Relaxed structures: CoPt3

In CoPt3, one Co atom in 9 was replaced by Mn or Fe. All runs used one cell of 36 atoms, in which the atoms and the lattice relaxed.

CoPt3 (P-6m2), spin-polarized, relaxed in PBEsol:
{"group": "P-6m2", "cell": {"a": 2.713, "c": 8.899}, "sites": [["Co", "1a", 0, 0, 0], ["Pt", "1b", 0, 0, 0.5], ["Pt", "2i", "2/3", "1/3", 0.2309]]}

CoPt3 (P-6m2), spin-polarized, relaxed in r2SCAN:
{"group": "P-6m2", "cell": {"a": 2.72, "c": 9.048}, "sites": [["Co", "1a", 0, 0, 0], ["Pt", "1b", 0, 0, 0.5], ["Pt", "2h", "1/3", "2/3", 0.2301]]}

Mn substituting for Co in CoPt3 (P-6m2), 1 in 9, spin-polarized, relaxed in PBEsol:
{"group": "P-6m2", "cell": {"a": 8.141, "c": 8.924}, "sites": [["Co", "1c", "1/3", "2/3", 0], ["Co", "1e", "2/3", "1/3", 0], ["Co", "6l", 0.3416, 0.0026, 0], ["Mn", "1a", 0, 0, 0], ["Pt", "1b", 0, 0, 0.5], ["Pt", "1d", "1/3", "2/3", 0.5], ["Pt", "1f", "2/3", "1/3", 0.5], ["Pt", "6m", 0.3333, 0.0003, 0.5], ["Pt", "6n", 0.1115, 0.5558, 0.232], ["Pt", "6n", 0.1119, 0.2238, 0.2303], ["Pt", "6n", 0.4441, 0.222, 0.2313]]}

Mn substituting for Co in CoPt3 (P-6m2), 1 in 9, spin-polarized, relaxed in r2SCAN:
{"group": "P-6m2", "cell": {"a": 8.182, "c": 9.049}, "sites": [["Co", "1c", "1/3", "2/3", 0], ["Co", "1e", "2/3", "1/3", 0], ["Co", "6l", 0.3399, 0.0019, 0], ["Mn", "1a", 0, 0, 0], ["Pt", "1b", 0, 0, 0.5], ["Pt", "1d", "1/3", "2/3", 0.5], ["Pt", "1f", "2/3", "1/3", 0.5], ["Pt", "6m", 0.3339, 0.0005, 0.5], ["Pt", "6n", 0.1119, 0.5559, 0.2306], ["Pt", "6n", 0.1122, 0.2243, 0.2308], ["Pt", "6n", 0.4435, 0.2217, 0.2295]]}

Fe substituting for Co in CoPt3 (P-6m2), 1 in 9, spin-polarized, relaxed in PBEsol:
{"group": "P-6m2", "cell": {"a": 8.14, "c": 8.907}, "sites": [["Co", "1c", "1/3", "2/3", 0], ["Co", "1e", "2/3", "1/3", 0], ["Co", "6l", 0.3372, 0.0014, 0], ["Fe", "1a", 0, 0, 0], ["Pt", "1b", 0, 0, 0.5], ["Pt", "1d", "1/3", "2/3", 0.5], ["Pt", "1f", "2/3", "1/3", 0.5], ["Pt", "6m", 0.3333, 0.0001, 0.5], ["Pt", "6n", 0.1113, 0.5556, 0.2314], ["Pt", "6n", 0.1115, 0.223, 0.2301], ["Pt", "6n", 0.4443, 0.2221, 0.2311]]}

Fe substituting for Co in CoPt3 (P-6m2), 1 in 9, spin-polarized, relaxed in r2SCAN:
{"group": "P-6m2", "cell": {"a": 8.179, "c": 9.032}, "sites": [["Co", "1c", "1/3", "2/3", 0], ["Co", "1e", "2/3", "1/3", 0], ["Co", "6l", 0.3386, 0.0032, 0], ["Fe", "1a", 0, 0, 0], ["Pt", "1b", 0, 0, 0.5], ["Pt", "1d", "1/3", "2/3", 0.5], ["Pt", "1f", "2/3", "1/3", 0.5], ["Pt", "6m", 0.3333, 0.0001, 0.5], ["Pt", "6n", 0.1117, 0.2233, 0.2289], ["Pt", "6n", 0.1117, 0.5559, 0.2302], ["Pt", "6n", 0.444, 0.222, 0.2302]]}
